Relaxed structures: HfWV2O8

In HfWV2O8, the spins of the V atoms were started parallel, alternating in sign from one plane of V to the next, or absent. Indices refer to the conventional cell of the ordered crystal (Cmmm). The atoms, the lattice and the sizes of the moments relaxed in each state.

HfWV2O8 (Cmmm), spins ferromagnetic, relaxed in PBE (VASP):
{"group": "Cmmm", "cell": {"a": 6.624, "b": 6.696, "c": 6.086}, "sites": [["Hf", "2a", 0, 0, 0], ["O", "4g", 0.1867, 0.5, 0], ["O", "4h", 0.2042, 0.5, 0.5], ["O", "8n", 0, 0.1994, 0.265], ["V", "4l", 0, 0.5, 0.2542], ["W", "2d", 0, 0, 0.5]]}

HfWV2O8 (Cmmm), spins alternating (001) planes, relaxed in PBE (VASP):
{"group": "Cmmm", "cell": {"a": 6.618, "b": 6.662, "c": 6.105}, "sites": [["Hf", "2d", 0, 0, 0.5], ["O", "4g", 0.2031, 0.5, 0], ["O", "4h", 0.1897, 0.5, 0.5], ["O", "8n", 0, 0.2004, 0.2339], ["V", "4l", 0, 0.5, 0.2496], ["W", "2a", 0, 0, 0]]}

HfWV2O8 (Cmmm), spins alternating (010) planes, relaxed in PBE (VASP):
{"group": "Cmmm", "cell": {"a": 6.622, "b": 6.709, "c": 6.083}, "sites": [["Hf", "2a", 0, 0, 0], ["O", "4g", 0.1861, 0.5, 0], ["O", "4h", 0.2045, 0.5, 0.5], ["O", "8n", 0, 0.1987, 0.2654], ["V", "4l", 0, 0.5, 0.2536], ["W", "2d", 0, 0, 0.5]]}

HfWV2O8 (started in Cmmm), spins alternating (110) planes, relaxed in PBE (VASP):
{"group": "P2/m", "cell": {"a": 4.716, "b": 6.065, "c": 4.717, "beta": 90.66}, "sites": [["Hf", "1a", 0, 0, 0], ["O", "2m", 0.3119, 0, 0.3144], ["O", "2n", 0.2953, 0.5, 0.2957], ["O", "4o", 0.1994, 0.2659, 0.8011], ["V", "2l", 0.5, 0.2547, 0.5], ["W", "1b", 0, 0.5, 0]]}

HfWV2O8 (Cmmm), no spin, relaxed in PBE (VASP):
{"group": "Cmmm", "cell": {"a": 6.668, "b": 6.702, "c": 5.945}, "sites": [["Hf", "2a", 0, 0, 0], ["O", "4g", 0.1869, 0.5, 0], ["O", "4h", 0.2046, 0.5, 0.5], ["O", "8n", 0, 0.2069, 0.2651], ["V", "4l", 0, 0.5, 0.2564], ["W", "2d", 0, 0, 0.5]]}
